Relaxed structures: HfZr3O8

A uniaxial stress strained HfZr3O8 along [010]. Positive strain is tensile. Indices refer to the conventional cell of the ordered crystal (Pmm2). On the tetragonal axes of the simpler crystal in which Zr and Hf aren't told apart, [010] is of the type <100>. The atoms and the rest of the lattice relaxed, so that the only stress is the imposed one.

HfZr3O8 (Pmm2), -1% uniaxial strain along [010], relaxed in PBEsol (VASP):
{"group": "Pmm2", "cell": {"a": 3.6, "b": 7.083, "c": 5.17}, "sites": [["Hf", "1b", 0, 0.5, 0.0025], ["O", "1c", 0.5, 0, 0.2024], ["O", "1c", 0.5, 0, 0.7036], ["O", "1d", 0.5, 0.5, 0.1988], ["O", "1d", 0.5, 0.5, 0.7054], ["O", "2g", 0, 0.2516, 0.7976], ["O", "2g", 0, 0.2528, 0.2971], ["Zr", "1a", 0, 0, 0], ["Zr", "2h", 0.5, 0.2509, 0.499]]}

HfZr3O8 (Pmm2), +1% uniaxial strain along [010], relaxed in PBEsol (VASP):
{"group": "Pmm2", "cell": {"a": 3.558, "b": 7.226, "c": 5.161}, "sites": [["Hf", "1b", 0, 0.5, 0.9999], ["O", "1c", 0.5, 0, 0.2034], ["O", "1c", 0.5, 0, 0.7012], ["O", "1d", 0.5, 0.5, 0.2002], ["O", "1d", 0.5, 0.5, 0.7036], ["O", "2g", 0, 0.2516, 0.7998], ["O", "2g", 0, 0.2526, 0.2961], ["Zr", "1a", 0, 0, 0.998], ["Zr", "2h", 0.5, 0.251, 0.501]]}

HfZr3O8 (Pmm2), +2% uniaxial strain along [010], relaxed in PBEsol (VASP):
{"group": "Pmm2", "cell": {"a": 3.538, "b": 7.297, "c": 5.157}, "sites": [["Hf", "1b", 0, 0.5, 0.9986], ["O", "1c", 0.5, 0, 0.2037], ["O", "1c", 0.5, 0, 0.7], ["O", "1d", 0.5, 0.5, 0.2007], ["O", "1d", 0.5, 0.5, 0.7026], ["O", "2g", 0, 0.2517, 0.801], ["O", "2g", 0, 0.2525, 0.2958], ["Zr", "1a", 0, 0, 0.997], ["Zr", "2h", 0.5, 0.251, 0.502]]}

HfZr3O8 (Pmm2), +2% uniaxial strain along [010], other dimensions held, relaxed in PBEsol (VASP):
{"group": "Pmm2", "cell": {"a": 3.578, "b": 7.297, "c": 5.166}, "sites": [["Hf", "1b", 0, 0.5, 0.9996], ["O", "1c", 0.5, 0, 0.2007], ["O", "1c", 0.5, 0, 0.6984], ["O", "1d", 0.5, 0.5, 0.1979], ["O", "1d", 0.5, 0.5, 0.7011], ["O", "2g", 0, 0.2517, 0.8025], ["O", "2g", 0, 0.2527, 0.2986], ["Zr", "1a", 0, 0, 0.9974], ["Zr", "2h", 0.5, 0.2511, 0.5014]]}
